YPdC2 (Amm2)

This crystal was built from YCoC2 (Amm2) by replacing Co by Pd.

We optimised the atoms and lattice with plane-wave PBE in VASP, keeping the symmetry. For comparison we relaxed it with the machine-learned potential PET-OMat-S.

Computing times, on virtual CPUs of a shared server
Method | k-points | One run
PBE (VASP) | 10×10×10 | 79 s on 1 CPU
PET-OMat-S | n/a | under 1 s on 1 CPU
One run is the wall time to compute the 4-atom cell from scratch, at fixed geometry with those k-points, plus any analysis of its bands, orbitals and charges, which differs between methods.

The density of states is a broadened average over interpolated bands, and can be 20% or more from the value at the Fermi level itself. The formation energy's elemental references include diamond-cubic C. The Fermi velocity is from interpolated bands, which at times puts it 10 to 20% too low.

data_YPdC2
_symmetry_space_group_name_H-M 'Amm2'
_symmetry_Int_Tables_number 38
_cell_length_a 3.582
_cell_length_b 4.763
_cell_length_c 6.487
_cell_angle_alpha 90
_cell_angle_beta 90
_cell_angle_gamma 90
loop_
_atom_site_label
_atom_site_fract_x
_atom_site_fract_y
_atom_site_fract_z
C1 0.5 0.1421 0.3005
Pd1 0.5 0 0.6157
Y1 0 0 0.0033

At 0 K, PET-OMat-S finds no imaginary vibration in a supercell of 32 atoms.

Property | Method and value
Formation energy (eV/atom) | PBE gives −0.249, PET-OMat-S gives −0.234
Volume per atom (Å³) | PBE gives 13.84, PET-OMat-S gives 13.78
Bulk modulus (GPa) | PET-OMat-S gives 131
Density of states at E_F (states/eV per atom) | PBE gives 0.34
Mean Fermi velocity (10⁵ m/s) | PBE gives 3.5

It has no band gap in PBE, and the states at the Fermi level are mainly Y d and Pd d.